Relaxed structures: AuAgSb

Films of AuAgSb with (110) faces were cut to different thicknesses. Each has the bulk's composition, and bare surfaces. Indices refer to the conventional cell of the ordered crystal (F-43m). The in-plane lattice was held at the bulk's, and all atoms relaxed.

AuAgSb (F-43m), relaxed in PBEsol:
{"group": "F-43m", "cell": {"a": 6.424}, "sites": [["Ag", "4a", 0, 0, 0], ["Au", "4c", 0.25, 0.25, 0.25], ["Sb", "4b", 0, 0, 0.5]]}

AuAgSb (F-43m), relaxed in r2SCAN+SOC:
{"group": "F-43m", "cell": {"a": 6.474}, "sites": [["Ag", "4a", 0, 0, 0], ["Au", "4c", 0.25, 0.25, 0.25], ["Sb", "4b", 0, 0, 0.5]]}

The (110) surface of AuAgSb (F-43m), 4.5 Å film, relaxed in r2SCAN:
6
Lattice="6.485 0 0 0 4.5856 0 0 0 15.2727" pbc="T T F"
Ag 3.38 2.293 6.492
Sb 6.346 2.293 6.472
Au 4.865 0 6.699
Au 1.622 2.293 8.573
Ag 0.138 0 8.781
Sb 3.103 0 8.8

The (110) surface of AuAgSb (F-43m), 4.5 Å film, relaxed in PBEsol:
6
Lattice="6.4238 0 0 0 4.5423 0 0 0 15.2727" pbc="T T F"
Sb 6.309 2.271 6.528
Au 4.815 0 6.606
Ag 3.329 2.271 6.574
Ag 0.117 0 8.698
Sb 3.098 0 8.745
Au 1.603 2.271 8.667

The (110) surface of AuAgSb (F-43m), 4.5 Å film, relaxed in r2SCAN+SOC:
6
Lattice="6.4738 0 0 0 4.5777 0 0 0 15.2727" pbc="T T F"
Ag 3.377 2.289 6.473
Sb 6.332 2.289 6.462
Au 4.858 0 6.725
Au 1.621 2.289 8.548
Ag 0.14 0 8.799
Sb 3.095 0 8.811

The (110) surface of AuAgSb (F-43m), 9.1 Å film, relaxed in r2SCAN:
12
Lattice="6.485 0 0 0 4.5856 0 0 0 19.818" pbc="T T F"
Sb 6.409 2.293 6.159
Au 5.148 0 6.682
Ag 3.769 2.293 7.291
Au 1.221 2.293 8.508
Sb 3.054 0 8.755
Ag 6.339 0 9.242
Ag 3.096 2.293 10.576
Sb 6.297 2.293 11.063
Au 4.464 0 11.31
Ag 0.526 0 12.527
Au 1.905 2.293 13.136
Sb 3.167 0 13.659

The (110) surface of AuAgSb (F-43m), 9.1 Å film, relaxed in PBEsol:
12
Lattice="6.4238 0 0 0 4.5423 0 0 0 19.818" pbc="T T F"
Sb 6.353 2.271 6.176
Au 5.098 0 6.703
Ag 3.757 2.271 7.356
Au 1.214 2.271 8.517
Sb 3.006 0 8.782
Ag 6.268 0 9.237
Ag 3.056 2.271 10.581
Sb 6.218 2.271 11.036
Au 4.426 0 11.301
Ag 0.545 0 12.462
Au 1.886 2.271 13.115
Sb 3.141 0 13.642

The (110) surface of AuAgSb (F-43m), 9.1 Å film, relaxed in r2SCAN+SOC:
12
Lattice="6.4738 0 0 0 4.5777 0 0 0 19.818" pbc="T T F"
Sb 6.4 2.289 6.18
Au 5.135 0 6.679
Ag 3.741 2.289 7.264
Au 1.233 2.289 8.527
Sb 3.058 0 8.755
Ag 6.328 0 9.222
Ag 3.091 2.289 10.596
Sb 6.295 2.289 11.063
Au 4.469 0 11.291
Ag 0.505 0 12.554
Au 1.898 2.289 13.139
Sb 3.163 0 13.638

The (110) surface of AuAgSb (F-43m), 13.6 Å film, relaxed in r2SCAN:
18
Lattice="6.485 0 0 0 4.5856 0 0 0 24.3633" pbc="T T F"
Sb 0.079 2.293 6.096
Au 5.308 0 6.593
Ag 3.952 2.293 7.229
Au 1.436 2.293 8.426
Sb 3.122 0 8.7
Ag 0.076 0 9.165
Ag 2.774 2.293 10.933
Sb 6.295 2.293 10.992
Au 4.519 0 11.052
Au 1.277 2.293 13.312
Sb 3.052 0 13.372
Ag 6.017 0 13.43
Ag 3.318 2.293 15.199
Sb 6.365 2.293 15.663
Au 4.679 0 15.937
Ag 0.71 0 17.135
Au 2.066 2.293 17.77
Sb 3.321 0 18.267

The (110) surface of AuAgSb (F-43m), 13.6 Å film, relaxed in PBEsol:
18
Lattice="6.4238 0 0 0 4.5423 0 0 0 24.3633" pbc="T T F"
Sb 0.074 2.271 6.153
Au 5.237 0 6.623
Ag 3.91 2.271 7.293
Au 1.417 2.271 8.476
Sb 3.089 0 8.753
Ag 0.038 0 9.154
Ag 2.794 2.271 10.931
Sb 6.24 2.271 10.983
Au 4.502 0 11.089
Au 1.29 2.271 13.275
Sb 3.028 0 13.381
Ag 6.006 0 13.433
Ag 3.25 2.271 15.209
Sb 6.301 2.271 15.61
Au 4.629 0 15.887
Ag 0.698 0 17.07
Au 2.025 2.271 17.741
Sb 3.286 0 18.211

The (110) surface of AuAgSb (F-43m), 13.6 Å film, relaxed in r2SCAN+SOC:
18
Lattice="6.4738 0 0 0 4.5777 0 0 0 24.3633" pbc="T T F"
Sb 0.089 2.289 6.115
Au 5.303 0 6.612
Ag 3.929 2.289 7.2
Au 1.447 2.289 8.448
Sb 3.122 0 8.691
Ag 0.076 0 9.171
Au 4.503 0 11.045
Ag 2.769 2.289 10.95
Sb 6.276 2.289 10.997
Au 1.266 2.289 13.318
Sb 3.039 0 13.366
Ag 6.006 0 13.413
Ag 3.313 2.289 15.193
Sb 6.359 2.289 15.672
Au 4.683 0 15.916
Ag 0.692 0 17.164
Au 2.066 2.289 17.752
Sb 3.326 0 18.248

The (110) surface of AuAgSb (F-43m), 18.2 Å film, relaxed in r2SCAN:
24
Lattice="6.485 0 0 0 4.5856 0 0 0 28.9087" pbc="T T F"
Sb 0.127 2.293 6.068
Au 5.356 0 6.602
Ag 4.033 2.293 7.288
Au 1.462 2.293 8.403
Sb 3.152 0 8.705
Ag 0.119 0 9.171
Ag 2.894 2.293 10.829
Sb 6.337 2.293 10.992
Au 4.585 0 11.083
Ag 6.305 0 13.317
Au 1.474 2.293 13.267
Sb 3.066 0 13.352
Au 4.716 0 15.642
Ag 3.062 2.293 15.592
Sb 6.308 2.293 15.557
Au 1.342 2.293 17.825
Sb 3.095 0 17.917
Ag 6.137 0 18.08
Ag 3.362 2.293 19.737
Sb 6.395 2.293 20.203
Au 4.704 0 20.505
Ag 0.79 0 21.621
Au 2.113 2.293 22.307
Sb 3.37 0 22.841

The (110) surface of AuAgSb (F-43m), 18.2 Å film, relaxed in PBEsol:
24
Lattice="6.4238 0 0 0 4.5423 0 0 0 28.9087" pbc="T T F"
Sb 0.118 2.271 6.14
Au 5.283 0 6.657
Ag 4.007 2.271 7.406
Au 1.437 2.271 8.469
Sb 3.112 0 8.784
Ag 0.082 0 9.19
Ag 2.906 2.271 10.848
Sb 6.281 2.271 11.003
Au 4.562 0 11.142
Au 1.462 2.271 13.247
Sb 3.038 0 13.382
Ag 6.254 0 13.362
Ag 3.043 2.271 15.547
Sb 6.25 2.271 15.527
Au 4.674 0 15.661
Au 1.35 2.271 17.767
Sb 3.069 0 17.906
Ag 6.118 0 18.06
Ag 3.294 2.271 19.719
Sb 6.324 2.271 20.125
Au 4.649 0 20.439
Ag 0.795 0 21.503
Au 2.071 2.271 22.252
Sb 3.33 0 22.769

The (110) surface of AuAgSb (F-43m), 18.2 Å film, relaxed in r2SCAN+SOC:
24
Lattice="6.4738 0 0 0 4.5777 0 0 0 28.9087" pbc="T T F"
Sb 0.138 2.289 6.1
Au 5.348 0 6.608
Ag 4.004 2.289 7.253
Au 1.478 2.289 8.439
Sb 3.155 0 8.703
Ag 0.114 0 9.164
Ag 2.886 2.289 10.867
Sb 6.33 2.289 10.999
Au 4.574 0 11.072
Sb 3.057 0 13.341
Ag 6.291 0 13.292
Au 1.467 2.289 13.295
Au 4.703 0 15.614
Ag 3.055 2.289 15.616
Sb 6.294 2.289 15.568
Au 1.337 2.289 17.837
Sb 3.093 0 17.91
Ag 6.123 0 18.042
Ag 3.351 2.289 19.744
Sb 6.392 2.289 20.206
Au 4.714 0 20.47
Ag 0.767 0 21.655
Au 2.111 2.289 22.301
Sb 3.375 0 22.808
